Relaxed structures: YIn3N4

In YIn3N4, one N atom in 16 (next to 6 In) was replaced by O, Si or Ge. All runs used one cell of 32 atoms, in which the atoms and the lattice relaxed.

O substituting for N (next to 6 In) in YIn3N4 (Pm-3m), 1 in 16, relaxed in r2SCAN (VASP):
{"group": "Im-3m", "cell": {"a": 9.499}, "sites": [["In", "12d", 0, 0.25, 0.5], ["In", "12e", 0, 0, 0.2549], ["N", "6b", 0, 0, 0.5], ["N", "24h", 0, 0.2483, 0.2483], ["O", "2a", 0, 0, 0], ["Y", "8c", 0.25, 0.25, 0.25]]}

O substituting for N (next to 6 In) in YIn3N4 (Pm-3m), 1 in 16, relaxed in PBEsol (VASP):
{"group": "Im-3m", "cell": {"a": 9.459}, "sites": [["In", "12d", 0, 0.25, 0.5], ["In", "12e", 0, 0, 0.2548], ["N", "6b", 0, 0, 0.5], ["N", "24h", 0, 0.2484, 0.2484], ["O", "2a", 0, 0, 0], ["Y", "8c", 0.25, 0.25, 0.25]]}

Si substituting for N (next to 6 In) in YIn3N4 (Pm-3m), 1 in 16, relaxed in r2SCAN (VASP):
{"group": "Im-3m", "cell": {"a": 9.604}, "sites": [["In", "12d", 0, 0.25, 0.5], ["In", "12e", 0, 0, 0.2672], ["N", "6b", 0, 0, 0.5], ["N", "24h", 0, 0.2552, 0.2552], ["Si", "2a", 0, 0, 0], ["Y", "8c", 0.25, 0.25, 0.25]]}

Si substituting for N (next to 6 In) in YIn3N4 (Pm-3m), 1 in 16, relaxed in PBEsol (VASP):
{"group": "Im-3m", "cell": {"a": 9.569}, "sites": [["In", "12d", 0, 0.25, 0.5], ["In", "12e", 0, 0, 0.2678], ["N", "6b", 0, 0, 0.5], ["N", "24h", 0, 0.2547, 0.2547], ["Si", "2a", 0, 0, 0], ["Y", "8c", 0.25, 0.25, 0.25]]}

Ge substituting for N (next to 6 In) in YIn3N4 (Pm-3m), 1 in 16, relaxed in r2SCAN (VASP):
{"group": "Im-3m", "cell": {"a": 9.615}, "sites": [["Ge", "2a", 0, 0, 0], ["In", "12d", 0, 0.25, 0.5], ["In", "12e", 0, 0, 0.2687], ["N", "6b", 0, 0, 0.5], ["N", "24h", 0, 0.2553, 0.2553], ["Y", "8c", 0.25, 0.25, 0.25]]}

Ge substituting for N (next to 6 In) in YIn3N4 (Pm-3m), 1 in 16, relaxed in PBEsol (VASP):
{"group": "Im-3m", "cell": {"a": 9.581}, "sites": [["Ge", "2a", 0, 0, 0], ["In", "12d", 0, 0.25, 0.5], ["In", "12e", 0, 0, 0.2694], ["N", "6b", 0, 0, 0.5], ["N", "24h", 0, 0.2547, 0.2547], ["Y", "8c", 0.25, 0.25, 0.25]]}
